Crystal record: In3Ga2SbN6 (P3m1)

In3Ga2SbN6 was built from In3Ga2AlN6 (P3m1; itself made from InN by substitution) by replacing Al by Sb.

How was it computed?
The geometry is from PBE (VASP, 520 eV cutoff) under symmetry constraints. Values from the machine-learned potential PET-OMAD-S follow a separate relaxation.

Computing times, on virtual CPUs of a shared server
Method | k-points | One run
PBE (VASP) | 11×11×2 | 4.9 min on 1 CPU
LAK (VASP) | 11×11×2 | 28 min on 2 CPUs
PET-OMAD-S | n/a | under 1 s on 1 CPU
One run is the wall time to compute the 12-atom cell from scratch, at fixed geometry with those k-points, plus any analysis of its bands, orbitals and charges, which differs between methods.

A machine-learned potential finds that this structure, once disturbed, distorts and gains at least 33 meV per atom.

Where are the atoms?
data_In3Ga2SbN6
_symmetry_space_group_name_H-M 'P3m1'
_symmetry_Int_Tables_number 156
_cell_length_a 3.459
_cell_length_b 3.459
_cell_length_c 17.507
_cell_angle_alpha 90
_cell_angle_beta 90
_cell_angle_gamma 120
loop_
_atom_site_label
_atom_site_fract_x
_atom_site_fract_y
_atom_site_fract_z
N1 0.3333 0.6667 0.2834
N2 0.6667 0.3333 0.1117
N3 0.3333 0.6667 0.6296
N4 0.6667 0.3333 0.4871
N5 0.3333 0.6667 0.9433
N6 0.6667 0.3333 0.7993
Sb1 0.6667 0.3333 0.3428
Ga1 0.3333 0.6667 0.5173
Ga2 0.3333 0.6667 0.831
In1 0.3333 0.6667 0.1558
In2 0.6667 0.3333 0.9862
In3 0.6667 0.3333 0.6724

What does the calculation predict?
Property | PBE | PET-OMAD-S
Formation energy (eV/atom) | 0.136 | 0.016
Volume per atom (Å³) | 15.12 | 14.50

It has no band gap in PBE.

What is known of its stability?
At 0 K, PET-OMAD-S finds it unstable, with imaginary vibration at the zone centre (down to 32i cm⁻¹). In PBE it is unstable against its elements.